Crystal record: ZrMo2Te6 (P-31m)

ZrMo2Te6 was derived from ZrTi2Te6 (P-31m) by replacing Ti by Mo.

Structure relaxed by rVV10 in a DFT program. Also run on that structure: the hybrid HSE06 and the hybrid HISS. Relaxed separately: r2SCAN+rVV10.

Computing times, on virtual CPUs of a shared AMD EPYC server
Method | k-points | One run
rVV10 | 6×6×5 | 36 s on 1 CPU
r2SCAN+rVV10 | 6×6×5 | 31 s on 1 CPU
HSE06 | 6×6×5 | 73 s on 8 CPUs
HISS | 6×6×5 | 48 s on 8 CPUs
PBEsol+DMFT (w2dynamics) | 6×6×6 | not given
One run is the wall time to compute the 9-atom cell from scratch, at fixed geometry with those k-points, plus any analysis of its bands, orbitals and charges, which differs between methods. DMFT's k-points and times are for primitive cells, which can have fewer atoms, and one run covers its bands and all the iterations of its loop.

A machine-learned potential finds that this structure, once disturbed, distorts and gains at least 43 meV per atom. HSE06 tends to make a metal's bands too wide and its moments too large, so a GGA is often nearer to measurement. HISS tends to make a metal's bands too wide and its moments too large, so a GGA is often nearer to measurement. HISS is a doubly range-separated hybrid on PBE, with exact exchange only at middle range. The density of states is a broadened average over interpolated bands, and can be 20% or more from the value at the Fermi level itself. The geometry comes from the rVV10 functional, which tends to make lattice constants too large, by up to about 3%.

Trigonal, P-31m (No. 162), with a = 6.438 Å, c = 6.991 Å
Mo 2c (1/3, 2/3, 0)
Zr 1a (0, 0, 0)
Te 6k (0, 0.3423, 0.264)

At 0 K, rVV10 finds it unstable, with imaginary vibration at the zone centre (down to 59i cm⁻¹).

Property | rVV10 | HSE06 | r2SCAN+rVV10 | HISS
Formation energy (eV/atom) | −0.257 | n/a | −0.387 | n/a
Volume per atom (Å³) | 27.89 | n/a | 27.14 | n/a
Density of states at E_F (states/eV per atom) | 0.63 | 0.38 | 0.51 | 0.36
Highest phonon at Γ (cm⁻¹) | 241 | n/a | 262 | n/a

It has no band gap in rVV10, and the states at the Fermi level are mainly Mo d and Te p. It has none in HSE06 or HISS either. Dynamical mean-field theory (PBEsol+DMFT in w2dynamics; U = 3.2 eV and J = 0.53 eV on Mo d; a static U of 2 eV on Te p) describes the paramagnet at 600 K. Such results depend on U and J, and some true Mott insulators stay metals. The paramagnet is a Fermi liquid. It has a mass enhancement of 1.3 and no large unscreened d moment.